Computed properties of Fe2InO (I41/amd)

This crystal was derived from Fe2BiO (I41/amd) by replacing Bi by In.

The geometry is from PBEsol (VASP, 520 eV cutoff) under symmetry constraints. Values from the machine-learned potential CHGNet 0.3.0 follow a separate relaxation.

Computing times, on virtual CPUs of a shared AMD EPYC server
Method | k-points | One run
PBEsol (VASP) | 10×10×10 | not given
CHGNet 0.3.0 | n/a | under 1 s on 1 CPU
PBEsol+DMFT (w2dynamics) | 8×8×8 | 7.8 min on 8 CPUs
One run is the wall time to compute the 8-atom cell from scratch, at fixed geometry with those k-points, plus any analysis of its bands, orbitals and charges, which differs between methods. DMFT's k-points and times are for primitive cells, which can have fewer atoms, and one run covers its bands and all the iterations of its loop.

A machine-learned potential finds that this structure, once disturbed, distorts and gains at least 120 meV per atom. The density of states is a broadened average over interpolated bands, and can be 20% or more from the value at the Fermi level itself. Bulk Fe2InO was computed with one antiparallel order, which can lower its symmetry. At its relaxed geometry under PBEsol, the parallel order ends about 35 meV per magnetic atom lower, so the moment, gap and stability given are not the ground state's.

Method | Formation energy (eV/atom) | Volume per atom (Å³) | Bulk modulus (GPa) | Density of states at E_F (states/eV per atom)
PBEsol | −0.198 | 15.27 | n/a | 1.11
CHGNet 0.3.0 | n/a | 17.26 | 84 | n/a

It has no band gap in PBEsol, and the states at the Fermi level are mainly Fe d. Dynamical mean-field theory (PBEsol+DMFT in w2dynamics; U = 7.2 eV and J = 0.82 eV on Fe d; a static U of 8 eV on O p) describes the paramagnet at 600 K. Such results depend on U and J, and some true Mott insulators stay metals. The paramagnet is a metal whose carriers scatter strongly off the large moments of Fe, so no mass enhancement is given. It has unscreened d moments of up to 2.2 μB.

At 0 K, CHGNet 0.3.0 finds it unstable, with imaginary vibration at the zone centre (down to 185i cm⁻¹).

The crystal is tetragonal (I41/amd). Its primitive cell in extended XYZ format, in Å:
8
Lattice="-2.3241 2.3244 5.6529 2.3241 -2.3244 5.6529 2.3241 2.3244 -5.6529" pbc="T T T"
O 2.324 0 2.826
O 0 0 5.653
Fe 2.324 1.162 1.413
Fe 1.162 2.324 -1.413
Fe 0 1.162 7.066
Fe 1.162 0 4.24
In 0 0 0
In 0 2.324 2.826